Relaxed structures: InSbS4

Hydrostatic pressure was applied to InSbS4. The atoms and the lattice relaxed at each pressure.

InSbS4 (Cmmm), at 2 GPa, relaxed in PBEsol:
{"group": "Cmmm", "cell": {"a": 8.251, "b": 8.613, "c": 3.832}, "sites": [["In", "2a", 0, 0, 0], ["S", "4h", 0.1967, 0, 0.5], ["S", "4i", 0, 0.3082, 0], ["Sb", "2c", 0, 0.5, 0.5]]}

InSbS4 (Cmmm), at 4 GPa, relaxed in PBEsol:
{"group": "Cmmm", "cell": {"a": 8.171, "b": 8.497, "c": 3.823}, "sites": [["In", "2a", 0, 0, 0], ["S", "4h", 0.197, 0, 0.5], ["S", "4i", 0, 0.3072, 0], ["Sb", "2c", 0, 0.5, 0.5]]}

InSbS4 (Cmmm), at 6 GPa, relaxed in PBEsol:
{"group": "Cmmm", "cell": {"a": 8.102, "b": 8.4, "c": 3.812}, "sites": [["In", "2a", 0, 0, 0], ["S", "4h", 0.1971, 0, 0.5], ["S", "4i", 0, 0.3065, 0], ["Sb", "2c", 0, 0.5, 0.5]]}

InSbS4 (Cmmm), at 8 GPa, relaxed in PBEsol:
{"group": "Cmmm", "cell": {"a": 8.04, "b": 8.317, "c": 3.803}, "sites": [["In", "2a", 0, 0, 0], ["S", "4h", 0.1973, 0, 0.5], ["S", "4i", 0, 0.306, 0], ["Sb", "2c", 0, 0.5, 0.5]]}
